Relaxed structures: SrF2

In SrF2, one Sr atom in 8 was replaced by Ca, In or Ba. All runs used one cell of 24 atoms, in which the atoms and the lattice relaxed.

Ca substituting for Sr in SrF2 (Fm-3m), 1 in 8, relaxed in PBEsol (ABINIT):
{"group": "Fm-3m", "cell": {"a": 11.431}, "sites": [["Ca", "4a", 0, 0, 0], ["F", "32f", 0.1216, 0.1216, 0.1216], ["F", "32f", 0.1255, 0.1255, 0.3745], ["Sr", "4b", 0, 0, 0.5], ["Sr", "24d", 0, 0.25, 0.25]]}

In substituting for Sr in SrF2 (Fm-3m), 1 in 8, spin-polarized, relaxed in PBEsol (ABINIT):
{"group": "Fm-3m", "cell": {"a": 11.481}, "sites": [["F", "32f", 0.1236, 0.1236, 0.1236], ["F", "32f", 0.1253, 0.1253, 0.3747], ["In", "4a", 0, 0, 0], ["Sr", "4b", 0, 0, 0.5], ["Sr", "24d", 0, 0.25, 0.25]]}

Ba substituting for Sr in SrF2 (Fm-3m), 1 in 8, relaxed in PBEsol (ABINIT):
{"group": "Fm-3m", "cell": {"a": 11.62}, "sites": [["Ba", "4a", 0, 0, 0], ["F", "32f", 0.1243, 0.1243, 0.3757], ["F", "32f", 0.1296, 0.1296, 0.1296], ["Sr", "4b", 0, 0, 0.5], ["Sr", "24d", 0, 0.25, 0.25]]}
